Relaxed structures: V5Ru6Si

One point defect at a time was put into V5Ru6Si: V vacancy (next to 8 Ru); V vacancy (next to 8 Ru and 6 V). The perfect cell has 36 atoms. Its lattice was held, and the atoms relaxed.

V5Ru6Si (Cmmm), relaxed in r2SCAN+SOC:
{"group": "Cmmm", "cell": {"a": 4.176, "b": 12.742, "c": 5.922}, "sites": [["Ru", "4l", 0, 0.5, 0.2573], ["Ru", "8n", 0, 0.1599, 0.2536], ["Si", "2d", 0, 0, 0.5], ["V", "2a", 0, 0, 0], ["V", "4i", 0, 0.3299, 0], ["V", "4j", 0, 0.3283, 0.5]]}

A neutral V vacancy (next to 8 Ru) in V5Ru6Si (Cmmm), 36-atom cell, relaxed in r2SCAN:
{"group": "C2/m", "cell": {"a": 12.53, "b": 12.729, "c": 7.25, "beta": 125.18}, "sites": [["Ru", "4i", 0.0821, 0, 0.7461], ["Ru", "4i", 0.0845, 0.5, 0.2524], ["Ru", "4i", 0.247, 0.5, 0.7404], ["Ru", "8j", 0.0833, 0.1604, 0.2519], ["Ru", "8j", 0.0836, 0.3356, 0.7467], ["Ru", "8j", 0.2491, 0.1634, 0.7539], ["Si", "2d", 0, 0.5, 0.5], ["Si", "4i", 0.1653, 0, 0.5007], ["V", "4g", 0, 0.3302, 0], ["V", "4h", 0, 0.1662, 0.5], ["V", "4i", 0.1678, 0.5, 0.9963], ["V", "8j", 0.162, 0.1637, 0.0046], ["V", "8j", 0.1652, 0.3275, 0.4906]]}

A neutral V vacancy (next to 8 Ru) in V5Ru6Si (Cmmm), 36-atom cell, relaxed in PBEsol:
{"group": "C2/m", "cell": {"a": 12.486, "b": 12.68, "c": 7.21, "beta": 125.24}, "sites": [["Ru", "4i", 0.082, 0, 0.4174], ["Ru", "4i", 0.0848, 0.5, 0.9169], ["Ru", "4i", 0.2475, 0.5, 0.7544], ["Ru", "8j", 0.0827, 0.1591, 0.9149], ["Ru", "8j", 0.0836, 0.3359, 0.42], ["Ru", "8j", 0.2491, 0.163, 0.744], ["Si", "2d", 0, 0.5, 0.5], ["Si", "4i", 0.1653, 0, 0.8293], ["V", "4g", 0, 0.33, 0], ["V", "4h", 0, 0.168, 0.5], ["V", "4i", 0.1675, 0.5, 0.3393], ["V", "8j", 0.1624, 0.1638, 0.3198], ["V", "8j", 0.1656, 0.3256, 0.8405]]}

A neutral V vacancy (next to 8 Ru) in V5Ru6Si (Cmmm), 36-atom cell, relaxed in r2SCAN+SOC:
{"group": "C2/m", "cell": {"a": 12.527, "b": 12.742, "c": 7.246, "beta": 125.19}, "sites": [["Ru", "4i", 0.0822, 0, 0.7464], ["Ru", "4i", 0.0846, 0.5, 0.2525], ["Ru", "4i", 0.247, 0.5, 0.7405], ["Ru", "8j", 0.0831, 0.1602, 0.2517], ["Ru", "8j", 0.0835, 0.3357, 0.7466], ["Ru", "8j", 0.249, 0.1633, 0.7539], ["Si", "2d", 0, 0.5, 0.5], ["Si", "4i", 0.1652, 0, 0.5006], ["V", "4g", 0, 0.3302, 0], ["V", "4h", 0, 0.1663, 0.5], ["V", "4i", 0.1677, 0.5, 0.9961], ["V", "8j", 0.1621, 0.1638, 0.0048], ["V", "8j", 0.1654, 0.3273, 0.4907]]}

A neutral V vacancy (next to 8 Ru and 6 V) in V5Ru6Si (Cmmm), 36-atom cell, relaxed in r2SCAN:
35
Lattice="4.1768 0 -5.9263 -2.0884 -6.3643 -5.9263 -2.0884 6.3643 -5.9263" pbc="T T T"
Si 0 -0.038 -14.816
Ru -0.014 -2.106 -13.317
Ru -2.082 -0.029 -13.344
Ru 0.043 2.025 -13.345
V -0.057 -4.163 -11.823
V -0.039 -0.069 -11.836
Ru 2.045 -4.34 -10.36
Ru -0.032 -2.086 -10.365
Ru -2.095 -0.029 -10.361
Ru 0.03 2.078 -10.38
Ru 2.102 4.259 -10.388
Ru 2.084 0.02 -10.339
V -2.092 2.126 -8.985
V 2.088 -2.187 -8.889
V -2.125 -2.122 -8.9
Si -0.01 0.04 -8.879
V 2.088 2.141 -8.889
V 0.036 4.242 -8.878
V 0.004 -4.238 -8.794
Ru -2.118 -4.286 -7.399
Ru -0.033 -2.02 -7.438
Ru -2.102 0.004 -7.422
Ru 2.093 0.02 -7.44
Ru -0.002 2.121 -7.433
Ru -2.056 4.278 -7.413
V 2.054 -2.17 -5.989
V -2.032 2.202 -5.955
V 0 -4.173 -5.926
V -2.054 -2.17 -5.863
V 0 0.027 -5.926
V -2.049 6.295 -5.943
Ru 0.033 -2.02 -4.415
Ru 2.102 0.004 -4.431
Ru 0.002 2.121 -4.419
Si 0.01 0.04 -2.973

A neutral V vacancy (next to 8 Ru and 6 V) in V5Ru6Si (Cmmm), 36-atom cell, relaxed in PBEsol:
35
Lattice="4.1641 0 -5.8856 -2.082 -6.3399 -5.8856 -2.082 6.3399 -5.8856" pbc="T T T"
Si 0 -0.044 -14.714
Ru -2.076 -0.025 -13.256
Ru 0.04 2.013 -13.252
Ru -0.026 -2.094 -13.213
V -0.038 -0.066 -11.754
V -0.047 -4.157 -11.742
V 2.097 -2.154 -11.699
Ru 2.042 -4.327 -10.291
Ru -0.044 -2.074 -10.294
Ru -2.088 -0.025 -10.287
Ru 2.077 0.016 -10.265
Ru 0.026 2.07 -10.314
Ru 2.108 4.246 -10.329
V -2.084 2.145 -8.915
V 2.082 -2.208 -8.828
V -2.126 -2.134 -8.826
Si -0.011 0.039 -8.817
V 2.082 2.161 -8.828
V 0.044 4.206 -8.831
V 0.002 -4.195 -8.742
Ru -0.035 -2.014 -7.374
Ru -2.096 0.002 -7.37
Ru 2.087 0.016 -7.392
Ru 0 2.115 -7.373
Ru -2.038 4.266 -7.363
Ru -2.108 -4.269 -7.343
V 2.067 -2.154 -5.958
V 0 -4.174 -5.886
V 0 0.034 -5.886
V -2.035 2.183 -5.915
V -2.044 6.274 -5.903
Ru 0.035 -2.014 -4.398
Ru 2.096 0.002 -4.401
Ru 0 2.115 -4.398
Si 0.011 0.039 -2.955

A neutral V vacancy (next to 8 Ru and 6 V) in V5Ru6Si (Cmmm), 36-atom cell, relaxed in r2SCAN+SOC:
35
Lattice="4.1757 0 -5.9221 -2.0879 -6.3708 -5.9221 -2.0879 6.3708 -5.9221" pbc="T T T"
Si 0 -0.04 -14.805
Ru -0.013 -2.109 -13.307
Ru -2.081 -0.03 -13.333
Ru 0.045 2.024 -13.336
V -0.058 -4.167 -11.814
V -0.038 -0.069 -11.828
Ru 2.043 -4.346 -10.353
Ru -0.033 -2.089 -10.358
Ru -2.095 -0.03 -10.355
Ru 0.031 2.078 -10.374
Ru 2.1 4.262 -10.382
Ru 2.083 0.019 -10.332
V -2.093 2.131 -8.982
V 2.088 -2.191 -8.883
V -2.123 -2.125 -8.893
Si -0.01 0.04 -8.874
V 2.088 2.144 -8.883
V 0.035 4.246 -8.873
V 0.005 -4.24 -8.784
Ru -2.118 -4.292 -7.392
Ru -0.035 -2.018 -7.431
Ru -2.102 0.005 -7.416
Ru 2.092 0.019 -7.434
Ru -0.001 2.123 -7.429
Ru -2.055 4.282 -7.408
V 2.053 -2.173 -5.987
V -2.03 2.204 -5.953
V 0 -4.176 -5.922
V -2.053 -2.173 -5.857
V 0 0.03 -5.922
V -2.05 6.302 -5.939
Ru 0.035 -2.018 -4.413
Ru 2.102 0.005 -4.429
Ru 0.001 2.123 -4.415
Si 0.01 0.04 -2.971
